Trigonal CdHg5S5Se from first principles

The starting structure is that of HgS (P6_3mc), with 1/6 of the Hg replaced by Cd and 1/6 of the S replaced by Se in one ordered arrangement.

Method
Structure relaxed by PBEsol in the program VASP. Relaxed separately: the machine-learned potential MACE-MPA-0.

Computing times, on virtual CPUs of a shared server
Method | k-points | One run
PBEsol (VASP) | 7×7×1 | not given
r2SCAN+D3(BJ) (GPAW) | 7×7×1 | 2.3 min on 8 CPUs
MACE-MPA-0 | n/a | under 1 s on 1 CPU
One run is the wall time to compute the 12-atom cell from scratch, at fixed geometry with those k-points, plus any analysis of its bands, orbitals and charges, which differs between methods.

The formation energy's elemental references include the S8 molecule.

Structure
{"space_group": "P3m1 (No. 156)", "abc_angstrom": [4.188, 4.188, 20.52], "angles": [90, 90, 120], "sites": [["S", "1b", 0.3333, 0.6667, 0.2935], ["S", "1a", 0, 0, 0.1315], ["S", "1b", 0.3333, 0.6667, 0.6228], ["S", "1a", 0, 0, 0.4581], ["S", "1a", 0, 0, 0.7877], ["Se", "1b", 0.3333, 0.6667, 0.9575], ["Cd", "1b", 0.3333, 0.6667, 0.1698], ["Hg", "1a", 0, 0, 0.0078], ["Hg", "1b", 0.3333, 0.6667, 0.4979], ["Hg", "1a", 0, 0, 0.3334], ["Hg", "1b", 0.3333, 0.6667, 0.8273], ["Hg", "1a", 0, 0, 0.6626]]}

Cd has 4 S at 2.54 Å.

Stability
At 0 K, MACE-MPA-0 finds no imaginary vibration in a supercell of 48 atoms.

Properties
Property | Method and value
Formation energy (eV/atom) | PBEsol gives −0.246, MACE-MPA-0 gives −0.228
Bulk modulus (GPa) | PBEsol gives 58, MACE-MPA-0 gives 46
Shear modulus (GPa) | PBEsol gives 15, MACE-MPA-0 gives 14

In GPAW, PBEsol gives a formation energy of −0.287 eV/atom.